Relaxed structures: MgZnTe2

One point defect at a time was put into MgZnTe2: Mg vacancy; Zn-on-Te antisite (next to 3 Mg and 1 Zn). The perfect cell has 32 atoms. Its lattice was held, and the atoms relaxed.

MgZnTe2 (Pmn21), relaxed in PBE (VASP):
{"group": "Pmn2_1", "cell": {"a": 4.47, "b": 7.814, "c": 7.32}, "sites": [["Mg", "2a", 0, 0.4142, 0.9991], ["Te", "2a", 0, 0.074, 0.869], ["Te", "2a", 0, 0.4026, 0.3816], ["Zn", "2a", 0, 0.0779, 0.5003]]}

A neutral Mg vacancy in MgZnTe2 (Pmn21), 32-atom cell, spin-polarized, relaxed in PBE (VASP):
31
Lattice="0 7.8144 7.3202 0 -7.8144 7.3202 8.9395 0 7.3202" pbc="T T T"
Te 0.01 0.572 0.962
Zn 0.017 0.66 3.687
Te 0.227 3.209 4.423
Te 2.235 -0.606 4.644
Mg 0.029 3.229 7.226
Mg 4.441 3.229 7.226
Zn 6.699 -0.604 7.327
Mg 0.063 -4.546 7.381
Zn 2.235 -0.701 7.359
Te 2.235 4.671 8.187
Te 0.008 0.587 8.278
Te 4.462 0.587 8.278
Te 2.235 -3.129 8.416
Zn 4.452 -7.154 11.007
Mg 6.61 -3.257 10.982
Zn 0.056 0.6 11.002
Zn 4.414 0.6 11.002
Mg 2.235 4.555 10.99
Mg 6.799 4.558 10.982
Te 4.243 -4.605 11.743
Te 8.904 -4.665 11.877
Te 2.235 -0.688 11.886
Te 6.7 -0.564 11.936
Te 4.506 3.149 11.877
Zn 2.235 -0.61 14.571
Zn 6.71 -0.604 14.647
Mg 4.407 3.269 14.701
Te 6.686 -3.162 15.483
Te 6.723 4.652 15.483
Te 4.459 0.572 15.603
Te 6.71 -0.564 19.256

A neutral Zn-on-Te antisite (next to 3 Mg and 1 Zn) in MgZnTe2 (Pmn21), 32-atom cell, relaxed in PBE (VASP):
32
Lattice="0 7.8144 7.3202 0 -7.8144 7.3202 8.9395 0 7.3202" pbc="T T T"
Zn 0.063 0.531 3.652
Te 0.004 -4.582 4.463
Te 2.235 -0.606 4.686
Mg 0.481 -4.859 7.255
Zn 6.59 -0.676 7.298
Mg 4.762 3.318 7.288
Zn 2.235 -0.528 7.61
Zn 2.235 -2.871 7.929
Te 2.235 4.574 7.968
Te 8.896 0.4 8.278
Te 4.541 0.738 8.279
Mg 6.667 -3.185 10.896
Zn 4.537 0.696 10.946
Mg 2.235 4.63 10.86
Mg 6.742 4.629 10.896
Zn 4.406 -7.284 10.973
Te 4.514 -4.698 11.809
Te 8.895 3.117 11.809
Te 4.466 3.232 11.783
Te 6.712 -0.562 11.923
Te 2.235 -0.456 11.894
Mg 2.235 -3.218 12.207
Zn 6.819 -0.676 14.618
Zn 2.235 -0.607 14.611
Mg 3.989 2.955 14.575
Mg 8.648 3.318 14.608
Te 7.121 -3.208 15.433
Te 6.288 4.606 15.433
Te 4.513 0.4 15.598
Te 8.868 0.738 15.6
Zn 8.872 0.696 18.266
Te 6.697 -0.562 19.243
